Relaxed structures: TaAu4

Films of TaAu4 with (110) faces were cut to different thicknesses. Each has the bulk's composition, and bare surfaces. Indices refer to the conventional cell of the ordered crystal (I4/mmm). On the cubic axes of the simpler crystal in which Ta and Au aren't told apart, (110) is of the type {100}. The in-plane lattice was held at the bulk's, and all atoms relaxed.

The (110) surface of TaAu4 (I4/mmm), 4.1 Å film, relaxed in r2SCAN:
10
Lattice="4.1388 0 0 -2.0694 10.1894 0 0 0 15.0541" pbc="T T F"
Au 0 1.948 6.427
Au 2.069 8.241 6.427
Au 2.069 4.044 6.525
Au 0 6.146 6.525
Ta 2.069 0 6.63
Ta 0 0 8.424
Au 0 4.044 8.529
Au 2.069 6.146 8.529
Au 2.069 1.948 8.627
Au 0 8.241 8.627

The (110) surface of TaAu4 (I4/mmm), 4.1 Å film, relaxed in PBEsol:
10
Lattice="4.1022 0 0 -2.0511 10.1069 0 0 0 15.0541" pbc="T T F"
Au 0 1.95 6.464
Au 2.051 4.023 6.536
Au 0 6.084 6.536
Au 2.051 8.157 6.464
Ta 2.051 0 6.625
Ta 0 0 8.429
Au 0 4.023 8.518
Au 2.051 6.084 8.518
Au 2.051 1.95 8.59
Au 0 8.157 8.59

The (110) surface of TaAu4 (I4/mmm), 4.1 Å film, relaxed in r2SCAN+D3(BJ):
10
Lattice="4.1164 0 0 -2.0582 10.1297 0 0 0 15.0541" pbc="T T F"
Au 0 1.946 6.421
Au 2.058 8.183 6.421
Au 2.058 4.026 6.51
Au 0 6.104 6.51
Ta 2.058 0 6.625
Ta 0 0 8.429
Au 0 4.026 8.544
Au 2.058 6.104 8.544
Au 2.058 1.946 8.633
Au 0 8.183 8.633

The (110) surface of TaAu4 (I4/mmm), 6.2 Å film, relaxed in r2SCAN:
15
Lattice="4.1388 0 0 -2.0694 10.1894 0 0 0 17.1081" pbc="T T F"
Au 0 1.911 6.445
Au 2.069 8.278 6.445
Au 2.069 4.034 6.486
Au 0 6.156 6.486
Ta 2.069 0 6.736
Ta 0 0 8.554
Au 2.069 2.059 8.554
Au 0 4.1 8.554
Au 2.069 6.089 8.554
Au 0 8.131 8.554
Ta 2.069 0 10.372
Au 2.069 4.034 10.623
Au 0 6.156 10.623
Au 0 1.911 10.664
Au 2.069 8.278 10.664

The (110) surface of TaAu4 (I4/mmm), 6.2 Å film, relaxed in PBEsol:
15
Lattice="4.1022 0 0 -2.0511 10.1069 0 0 0 17.1081" pbc="T T F"
Au 0 1.922 6.477
Au 2.051 4.017 6.522
Au 0 6.09 6.522
Au 2.051 8.185 6.477
Ta 2.051 0 6.716
Ta 0 0 8.554
Au 2.051 2.027 8.554
Au 0 4.054 8.554
Au 2.051 6.053 8.554
Au 0 8.08 8.554
Ta 2.051 0 10.392
Au 0 1.922 10.631
Au 2.051 4.017 10.586
Au 0 6.09 10.586
Au 2.051 8.185 10.631

The (110) surface of TaAu4 (I4/mmm), 6.2 Å film, relaxed in r2SCAN+D3(BJ):
15
Lattice="4.1164 0 0 -2.0582 10.1297 0 0 0 17.1081" pbc="T T F"
Au 0 1.909 6.436
Au 2.058 8.221 6.436
Au 2.058 4.015 6.475
Au 0 6.115 6.475
Ta 2.058 0 6.719
Ta 0 0 8.554
Au 2.058 2.047 8.554
Au 0 4.076 8.554
Au 2.058 6.054 8.554
Au 0 8.083 8.554
Ta 2.058 0 10.389
Au 2.058 4.015 10.633
Au 0 6.115 10.633
Au 0 1.909 10.672
Au 2.058 8.221 10.672

The (110) surface of TaAu4 (I4/mmm), 8.2 Å film, relaxed in r2SCAN:
20
Lattice="4.1388 0 0 -2.0694 10.1894 0 0 0 19.1622" pbc="T T F"
Au 0 1.89 6.4
Au 2.069 8.299 6.4
Au 2.069 4.018 6.521
Au 0 6.171 6.521
Ta 2.069 0 6.634
Ta 0 0 8.541
Au 0 4.069 8.54
Au 2.069 6.12 8.54
Au 2.069 1.989 8.565
Au 0 8.2 8.565
Ta 2.069 0 10.621
Au 0 1.989 10.598
Au 2.069 4.069 10.622
Au 0 6.12 10.622
Au 2.069 8.2 10.598
Ta 0 0 12.528
Au 0 4.018 12.641
Au 2.069 6.171 12.641
Au 2.069 1.89 12.762
Au 0 8.299 12.762

The (110) surface of TaAu4 (I4/mmm), 8.2 Å film, relaxed in PBEsol:
20
Lattice="4.1022 0 0 -2.0511 10.1069 0 0 0 19.1622" pbc="T T F"
Au 0 1.9 6.458
Au 2.051 8.207 6.458
Ta 2.051 0 6.643
Au 2.051 4.007 6.553
Au 0 6.1 6.553
Ta 0 0 8.559
Au 2.051 1.976 8.569
Au 0 4.035 8.552
Au 2.051 6.072 8.552
Au 0 8.13 8.569
Ta 2.051 0 10.603
Au 0 1.976 10.593
Au 2.051 4.035 10.61
Au 0 6.072 10.61
Au 2.051 8.13 10.593
Ta 0 0 12.52
Au 0 4.007 12.61
Au 2.051 6.1 12.61
Au 2.051 1.9 12.704
Au 0 8.207 12.704

The (110) surface of TaAu4 (I4/mmm), 8.2 Å film, relaxed in r2SCAN+D3(BJ):
20
Lattice="4.1164 0 0 -2.0582 10.1297 0 0 0 19.1622" pbc="T T F"
Au 0 1.891 6.399
Au 2.058 8.239 6.399
Au 2.058 4.002 6.509
Au 0 6.128 6.509
Ta 2.058 0 6.626
Ta 0 0 8.541
Au 0 4.048 8.539
Au 2.058 6.082 8.539
Au 2.058 1.984 8.565
Au 0 8.146 8.565
Ta 2.058 0 10.621
Au 0 1.984 10.597
Au 2.058 4.048 10.623
Au 0 6.082 10.623
Au 2.058 8.146 10.597
Ta 0 0 12.536
Au 0 4.002 12.653
Au 2.058 6.128 12.653
Au 2.058 1.891 12.764
Au 0 8.239 12.764
